LiMn2Rh3 (P4/mmm)

This crystal was modelled from MgMn2Rh3 (P4/mmm) by replacing Mg by Li.

How was it computed?
We optimised the atoms and lattice with plane-wave r2SCAN in VASP, keeping the symmetry. For comparison we relaxed it with PBEsol (VASP) and the machine-learned potential PET-OMat-S.

Computing times, on virtual CPUs of a shared Intel Xeon server
Method | k-points | One run
r2SCAN (VASP) | 12×12×4 | not given
PBEsol (VASP) | 12×12×4 | not given
PET-OMat-S | n/a | under 1 s on 1 CPU
PBEsol+DMFT (w2dynamics) | 16×16×6 | 13 min on 8 CPUs
One run is the wall time to compute the 6-atom cell from scratch, at fixed geometry with those k-points, plus any analysis of its bands, orbitals and charges, which differs between methods. DMFT's k-points and times are for primitive cells, which can have fewer atoms, and one run covers its bands and all the iterations of its loop.

r2SCAN tends to overstate a metal's moments. The formation energy's elemental references include antiferromagnetic fcc Mn. Optical values are for the mean permittivity over polarisations, from direct transitions, broadened by 0.1 eV or more, and lack excitons, local fields and phonons. They have a k-mesh of their own (20×20×8), which can leave them a few per cent off. Free electrons have Gaussian fillings of 0.2 eV here, and an assumed damping of 0.1 eV. In tests on known metals, the reflectance of orange or red light was typically 5 points off, but up to 30 in coloured ones such as copper and gold. In tests on known crystals, the index and extinction at 193 nm were typically 0.1 off, and at times 0.6. Bulk LiMn2Rh3 was computed with parallel spins. At its relaxed geometry under PBEsol, the lower of two antiparallel starts ends within 15 meV per magnetic atom, so the true order is left open.

Where are the atoms?
The crystal is tetragonal (P4/mmm). Its primitive cell in extended XYZ format, in Å:
6
Lattice="3.0019 0 0 0 3.0019 0 0 0 8.7939" pbc="T T T"
Li 0 0 0
Mn 0 0 2.868
Mn 0 0 5.926
Rh 1.501 1.501 4.397
Rh 1.501 1.501 1.381
Rh 1.501 1.501 7.413

What is known of its stability?
At 0 K, PET-OMat-S finds no imaginary vibration in a supercell of 24 atoms.

What does the calculation predict?
Property | r2SCAN | PBEsol | PET-OMat-S
Formation energy (eV/atom) | −0.296 | −0.087 | −0.193
Spin moment per atom (μB) | 1.27 | 1.13 | n/a
Volume per atom (Å³) | 13.21 | 12.65 | 13.21
Reflectance at 589 nm (%) | 59.7 | 62.7 | n/a
Refractive index at 589 nm | 2.39 | 3.23 | n/a
Extinction coefficient at 193 nm | 2.03 | 2.08 | n/a

It has no band gap in r2SCAN, and the states at the Fermi level are mainly Rh d and Mn d. Dynamical mean-field theory (PBEsol+DMFT in w2dynamics; U = 6 eV and J = 0.76 eV on Mn d; U = 4.5 eV and J = 0.67 eV on Rh d) describes the paramagnet at 600 K. Such results depend on U and J. The paramagnet is a bad metal, in which d electrons of Mn scatter too strongly to form quasiparticles, so it has no mass enhancement. It has unscreened d moments of up to 3.7 μB.